ZrMn2Ga3 (P4/mmm)

ZrMn2Ga3 was modelled from ZrTi2Zn3 (P4/mmm) by replacing Ti by Mn, then replacing Zn by Ga.

We optimised the atoms and lattice with plane-wave PBEsol in VASP, keeping the symmetry. We then ran r2SCAN (GPAW) on the result. For comparison we relaxed it with the machine-learned potential MACE-MPA-0.

Computing times, on virtual CPUs of a shared Intel Xeon server
Method | k-points | One run
PBEsol (VASP) | 7×7×3 | not given
r2SCAN (GPAW) | 7×7×3 | 5.6 min on 6 CPUs
MACE-MPA-0 | n/a | under 1 s on 1 CPU
PBEsol+DMFT (w2dynamics) | 14×14×4 | not given
One run is the wall time to compute the 12-atom cell from scratch, at fixed geometry with those k-points, plus any analysis of its bands, orbitals and charges, which differs between methods. DMFT's k-points and times are for primitive cells, which can have fewer atoms, and one run covers its bands and all the iterations of its loop.

The formation energy's elemental references include antiferromagnetic fcc Mn. The density of states is a broadened average over interpolated bands, and can be 20% or more from the value at the Fermi level itself. Bulk ZrMn2Ga3 was computed with one antiparallel order, which can lower its symmetry. At its relaxed geometry under PBEsol, the parallel order ends about 50 meV per magnetic atom higher, and no other order was tried.

The crystal is tetragonal (P4/mmm). Its 12-atom cell in extended XYZ format, in Å:
12
Lattice="0 -4.4495 0 -4.4495 0 0 0 0 -8.9041" pbc="T T T"
Mn 0 0 -5.781
Mn 0 0 -3.123
Mn -2.225 -2.225 -5.781
Mn -2.225 -2.225 -3.123
Ga 0 -2.225 -4.452
Ga 0 -2.225 -7.077
Ga 0 -2.225 -1.827
Ga -2.225 0 -4.452
Ga -2.225 0 -7.077
Ga -2.225 0 -1.827
Zr 0 0 -8.904
Zr -2.225 -2.225 0

Formation energy (eV/atom): PBEsol gives −0.219, MACE-MPA-0 gives −0.287
Volume per atom (Å³): PBEsol gives 14.69, MACE-MPA-0 gives 15.54
Bulk modulus (GPa): MACE-MPA-0 gives 89
Density of states within 0.4 eV of E_F (states/eV per atom): PBEsol gives 0.73, r2SCAN gives 0.41

It has no band gap in PBEsol, and the states at the Fermi level are mainly Mn d. Dynamical mean-field theory (PBEsol+DMFT in w2dynamics; U = 6 eV and J = 0.76 eV on Mn d) describes the paramagnet at 600 K. Such results depend on U and J. The paramagnet is a bad metal, in which d electrons of Mn scatter too strongly to form quasiparticles, so it has no mass enhancement. It has unscreened d moments of up to 2.6 μB.

At 0 K, MACE-MPA-0 finds no imaginary vibration in a supercell of 48 atoms.